Relaxed structures from a DFT study of Fe on Si's site in SiC (F-43m)

They can include metastable forms, forms that only their symmetry keeps from distorting, and reference structures, such as a clean host or a free molecule. Many lattices were held, and may come from another functional.

A supercell with the defect (32 C, 1 Fe and 31 Si atoms, charge -1, net moment 5 μB), relaxed in r2SCAN:
64
Lattice="0 8.7081 0 -8.7081 0 0 0 0 8.7081" pbc="T T T"
Si -6.531 2.177 0.008
Si -2.175 6.533 0.009
C -3.267 1.088 1.09
C -5.435 3.273 1.088
C -1.09 3.265 1.09
C -7.62 5.441 1.09
C -3.275 5.433 1.088
C -5.443 7.618 1.09
C -7.556 1.152 1.154
C -1.154 7.554 1.154
Si -6.531 0.01 2.176
Si -8.698 2.177 2.176
Si -4.354 2.177 2.175
Si -6.531 4.354 2.175
Si -2.175 4.356 2.175
Si -4.352 6.533 2.175
Si -0.008 6.533 2.175
Si -2.175 8.7 2.175
C -5.435 1.087 3.275
C -1.09 1.088 3.267
C -7.622 3.273 3.275
C -3.267 3.265 3.267
C -5.443 5.442 3.267
C -1.088 5.433 3.275
C -7.62 7.618 3.267
C -3.275 7.62 3.275
Si -8.707 0.001 4.353
Si -4.353 0.001 4.353
Si -6.531 2.177 4.352
Si -2.175 2.177 4.354
Si -8.707 4.355 4.353
Si -4.353 4.355 4.353
Si -6.531 6.533 4.354
Si -2.175 6.533 4.352
C -7.62 1.088 5.443
C -3.275 1.087 5.435
C -5.443 3.265 5.443
C -1.088 3.273 5.435
C -7.622 5.433 5.435
C -3.267 5.442 5.443
C -5.435 7.62 5.435
C -1.09 7.618 5.443
Si -2.176 0.01 6.531
Si -4.352 2.177 6.531
Si -0.008 2.177 6.531
Si -6.531 4.356 6.531
Si -2.175 4.354 6.531
Si -8.698 6.533 6.531
Si -4.354 6.533 6.531
Si -6.531 8.7 6.531
C -5.443 1.088 7.62
C -1.154 1.152 7.556
C -7.62 3.265 7.62
C -3.275 3.273 7.622
C -5.435 5.433 7.622
C -1.09 5.441 7.62
C -7.556 7.554 7.556
C -3.267 7.618 7.62
Fe -8.707 0.001 8.707
Si -4.353 0.001 8.707
Si -2.176 2.177 8.698
Si -8.707 4.355 8.707
Si -4.353 4.355 8.707
Si -6.531 6.533 8.698

A supercell with the defect (108 C, 1 Fe and 107 Si atoms, charge -1, net moment 5 μB), relaxed in r2SCAN:
216
Lattice="0 13.0622 0 -13.0622 0 0 0 0 13.0622" pbc="T T T"
Si -8.713 0 0
Si -4.349 0 0
Fe 0.001 0.001 -0.001
Si -10.885 2.177 0.01
Si -6.531 2.177 0
Si 0 4.349 0
Si -8.704 4.358 0.001
Si -4.358 4.358 -0.001
Si -10.885 6.531 0
Si -6.531 6.531 0
Si -2.177 6.531 0
Si -8.704 8.704 -0.001
Si -4.358 8.704 0.001
Si 0 8.713 0
Si -6.531 10.886 0
Si -2.176 10.886 0.01
C -7.62 1.089 1.089
C -3.267 1.089 1.09
C -9.783 3.279 1.088
C -5.444 3.267 1.09
C -1.09 3.267 1.09
C -11.973 5.442 1.089
C -7.616 5.446 1.089
C -3.267 5.444 1.09
C -9.795 7.618 1.09
C -5.446 7.616 1.089
C -1.089 7.62 1.089
C -11.973 9.795 1.09
C -7.618 9.795 1.09
C -3.279 9.784 1.087
C -9.796 11.972 1.09
C -5.443 11.973 1.089
C -11.907 1.155 1.155
C -1.154 11.908 1.154
Si -10.885 0.01 2.177
Si -6.531 0 2.177
Si -13.053 2.177 2.177
Si -8.709 2.178 2.178
Si -4.352 2.175 2.175
Si -10.884 4.353 2.178
Si -6.531 4.355 2.177
Si -2.175 4.352 2.175
Si -8.708 6.531 2.177
Si -4.354 6.531 2.177
Si 0 6.531 2.177
Si -10.887 8.711 2.175
Si -6.531 8.708 2.177
Si -2.178 8.71 2.178
Si -8.71 10.887 2.175
Si -4.353 10.884 2.178
Si -0.01 10.886 2.176
Si -2.176 13.053 2.176
C -9.783 1.088 3.279
C -5.444 1.089 3.267
C -1.09 1.089 3.267
C -11.975 3.279 3.279
C -7.618 3.267 3.268
C -3.266 3.266 3.266
C -9.795 5.444 3.268
C -5.443 5.443 3.267
C -1.09 5.444 3.267
C -11.973 7.618 3.267
C -7.619 7.619 3.267
C -3.267 7.618 3.267
C -9.796 9.796 3.266
C -5.444 9.795 3.267
C -1.087 9.784 3.279
C -11.973 11.973 3.267
C -7.618 11.972 3.267
C -3.279 11.975 3.279
Si 0 0 4.349
Si -8.704 0.001 4.358
Si -4.358 -0.001 4.358
Si -10.884 2.178 4.353
Si -6.531 2.177 4.354
Si -2.175 2.175 4.352
Si -8.708 4.354 4.354
Si -4.353 4.354 4.353
Si 0.001 4.358 4.358
Si -10.885 6.531 4.354
Si -6.531 6.531 4.354
Si -2.177 6.531 4.354
Si -8.709 8.709 4.353
Si -4.354 8.708 4.354
Si -0.001 8.704 4.358
Si -10.887 10.887 4.352
Si -6.531 10.885 4.354
Si -2.178 10.884 4.353
C -11.973 1.089 5.443
C -7.616 1.089 5.446
C -3.267 1.089 5.444
C -9.795 3.267 5.444
C -5.443 3.267 5.443
C -1.09 3.267 5.444
C -11.973 5.446 5.446
C -7.619 5.443 5.443
C -3.267 5.443 5.443
C -9.796 7.619 5.443
C -5.443 7.619 5.443
C -1.089 7.616 5.446
C -11.973 9.795 5.444
C -7.619 9.796 5.443
C -3.267 9.795 5.444
C -9.795 11.972 5.444
C -5.446 11.973 5.446
C -1.089 11.973 5.443
Si -10.885 0 6.531
Si -6.531 0 6.531
Si -2.177 0 6.531
Si -8.708 2.177 6.531
Si -4.354 2.177 6.531
Si 0 2.177 6.531
Si -10.885 4.354 6.531
Si -6.531 4.354 6.531
Si -2.177 4.355 6.531
Si -8.708 6.531 6.531
Si -4.354 6.531 6.531
Si 0 6.531 6.531
Si -10.885 8.708 6.531
Si -6.531 8.708 6.531
Si -2.177 8.708 6.531
Si -8.708 10.885 6.531
Si -4.354 10.885 6.531
Si 0 10.886 6.531
C -9.795 1.089 7.619
C -5.446 1.089 7.616
C -1.089 1.089 7.62
C -11.973 3.267 7.619
C -7.62 3.266 7.62
C -3.268 3.267 7.618
C -9.796 5.443 7.62
C -5.443 5.443 7.619
C -1.089 5.446 7.616
C -11.973 7.616 7.616
C -7.619 7.619 7.619
C -3.267 7.619 7.619
C -9.795 9.795 7.618
C -5.443 9.796 7.619
C -1.09 9.795 7.618
C -11.973 11.973 7.62
C -7.616 11.973 7.616
C -3.267 11.972 7.618
Si -4.358 0.001 8.704
Si 0 0 8.713
Si -10.887 2.175 8.71
Si -6.531 2.177 8.708
Si -2.178 2.178 8.709
Si -8.709 4.353 8.709
Si -4.354 4.354 8.708
Si -0.001 4.358 8.704
Si -10.885 6.531 8.708
Si -6.531 6.531 8.708
Si -2.177 6.531 8.708
Si -8.708 8.708 8.708
Si -4.353 8.709 8.709
Si 0.001 8.704 8.704
Si -10.884 10.884 8.709
Si -6.531 10.885 8.708
Si -2.175 10.887 8.71
Si -8.704 13.061 8.704
C -11.973 1.089 9.796
C -7.619 1.089 9.795
C -3.279 1.088 9.783
C -9.796 3.266 9.796
C -5.444 3.267 9.795
C -1.088 3.279 9.783
C -11.973 5.444 9.795
C -7.62 5.443 9.796
C -3.268 5.444 9.795
C -9.795 7.618 9.795
C -5.443 7.619 9.796
C -1.09 7.618 9.795
C -11.975 9.783 9.783
C -7.618 9.795 9.795
C -3.266 9.796 9.796
C -9.783 11.974 9.783
C -5.444 11.972 9.795
C -1.09 11.972 9.796
Si -6.531 0 10.885
Si -2.177 0.01 10.885
Si -8.71 2.175 10.887
Si -4.353 2.178 10.884
Si -0.01 2.177 10.885
Si -10.887 4.352 10.887
Si -6.531 4.354 10.885
Si -2.178 4.353 10.884
Si -8.708 6.531 10.885
Si -4.354 6.531 10.885
Si 0 6.531 10.885
Si -10.884 8.709 10.884
Si -6.531 8.708 10.885
Si -2.175 8.711 10.887
Si -13.053 10.885 10.885
Si -8.709 10.884 10.884
Si -4.352 10.887 10.887
Si -10.885 13.052 10.885
C -1.155 1.155 11.907
C -11.907 11.907 11.907
C -9.796 1.089 11.973
C -5.443 1.089 11.973
C -11.973 3.267 11.973
C -7.619 3.267 11.973
C -3.279 3.279 11.975
C -9.795 5.444 11.973
C -5.446 5.446 11.973
C -1.089 5.442 11.973
C -11.973 7.619 11.973
C -7.616 7.616 11.973
C -3.267 7.618 11.973
C -9.783 9.783 11.975
C -5.444 9.795 11.973
C -1.09 9.795 11.973
C -7.62 11.973 11.973
C -3.267 11.973 11.973
Si -2.177 2.177 13.053
Si -10.885 10.885 13.053

A supercell with the defect (32 C, 1 Fe and 31 Si atoms, charge -1, net moment 5 μB), relaxed in HSE06 with r2SCAN's correction to the forces for the k-mesh:
64
Lattice="0 8.6873 0 -8.6873 0 0 0 0 8.6873" pbc="T T T"
Si -6.513 2.174 0.009
Si -2.172 6.515 0.01
C -3.259 1.086 1.088
C -5.421 3.266 1.086
C -1.088 3.257 1.088
C -7.602 5.428 1.088
C -3.269 5.419 1.086
C -5.43 7.6 1.088
C -7.536 1.152 1.153
C -1.155 7.532 1.155
Si -6.513 0.011 2.172
Si -8.676 2.174 2.172
Si -4.343 2.172 2.17
Si -6.515 4.344 2.17
Si -2.17 4.345 2.17
Si -4.342 6.517 2.17
Si -0.01 6.515 2.172
Si -2.172 8.677 2.172
C -5.421 1.084 3.268
C -1.088 1.086 3.259
C -7.603 3.266 3.268
C -3.259 3.257 3.259
C -5.43 5.428 3.259
C -1.086 5.419 3.269
C -7.602 7.6 3.259
C -3.269 7.601 3.269
Si -8.686 0.001 4.343
Si -4.343 0.001 4.343
Si -6.515 2.172 4.342
Si -2.17 2.172 4.343
Si -8.686 4.344 4.343
Si -4.343 4.345 4.343
Si -6.515 6.517 4.343
Si -2.17 6.517 4.342
C -7.601 1.086 5.43
C -3.268 1.084 5.421
C -5.43 3.257 5.43
C -1.086 3.266 5.421
C -7.603 5.419 5.421
C -3.259 5.428 5.43
C -5.421 7.601 5.421
C -1.088 7.6 5.43
Si -2.172 0.011 6.513
Si -4.342 2.172 6.515
Si -0.009 2.174 6.513
Si -6.515 4.346 6.515
Si -2.17 4.344 6.515
Si -8.676 6.515 6.513
Si -4.343 6.517 6.515
Si -6.513 8.678 6.513
C -1.153 1.152 7.536
C -7.536 7.535 7.536
C -5.43 1.086 7.601
C -7.601 3.258 7.601
C -3.268 3.266 7.603
C -5.421 5.419 7.603
C -1.088 5.428 7.602
C -3.259 7.6 7.602
Fe -8.686 0.001 8.686
Si -4.343 0.001 8.686
Si -2.172 2.174 8.676
Si -8.686 4.345 8.686
Si -4.343 4.344 8.686
Si -6.513 6.515 8.676

A supercell with the defect (32 C, 1 Fe and 31 Si atoms, charge -1, net moment 5 μB), relaxed in PBEsol with r2SCAN's correction to the forces for the k-mesh:
64
Lattice="0 8.7165 0 -8.7165 0 0 0 0 8.7165" pbc="T T T"
Si -4.358 0.001 -0.001
Si -6.54 2.177 0.005
Si -4.357 4.359 0
Si 0.001 4.359 -0.001
Si -2.174 6.542 0.004
C -7.574 1.143 1.146
C -3.271 1.09 1.092
C -5.442 3.274 1.089
C -1.092 3.269 1.092
C -7.627 5.445 1.092
C -3.276 5.441 1.089
C -5.447 7.625 1.092
C -1.142 7.575 1.142
Si -6.539 0.006 2.175
Si -8.71 2.177 2.175
Si -4.359 2.179 2.177
Si -6.537 4.357 2.177
Si -2.177 4.361 2.177
Si -4.355 6.539 2.177
Si -0.004 6.542 2.174
Si -2.174 8.713 2.174
C -5.442 1.087 3.277
C -1.092 1.09 3.271
C -7.63 3.275 3.277
C -3.27 3.268 3.27
C -5.448 5.447 3.27
C -1.089 5.441 3.276
C -7.627 7.625 3.271
C -3.276 7.628 3.276
Si -4.357 0 4.357
Si 0.001 0.001 4.358
Si -6.538 2.179 4.356
Si -2.177 2.179 4.359
Si -4.357 4.359 4.357
Si 0 4.359 4.357
Si -6.537 6.539 4.359
Si -2.177 6.539 4.355
C -7.627 1.089 5.448
C -3.277 1.087 5.442
C -5.449 3.268 5.449
C -1.089 3.274 5.442
C -7.63 5.44 5.442
C -3.27 5.447 5.448
C -5.442 7.627 5.442
C -1.092 7.625 5.447
Si -2.175 0.006 6.539
Si -4.356 2.179 6.538
Si -0.005 2.177 6.54
Si -6.538 4.361 6.538
Si -2.177 4.357 6.537
Si -8.71 6.541 6.539
Si -4.359 6.539 6.537
Si -6.54 8.712 6.54
C -5.448 1.089 7.627
C -1.146 1.143 7.574
C -7.627 3.269 7.627
C -3.277 3.275 7.63
C -5.442 5.44 7.63
C -1.092 5.445 7.627
C -7.574 7.57 7.574
C -3.271 7.625 7.627
Fe -8.714 0.003 8.714
Si -2.175 2.177 8.71
Si -6.539 6.541 8.71
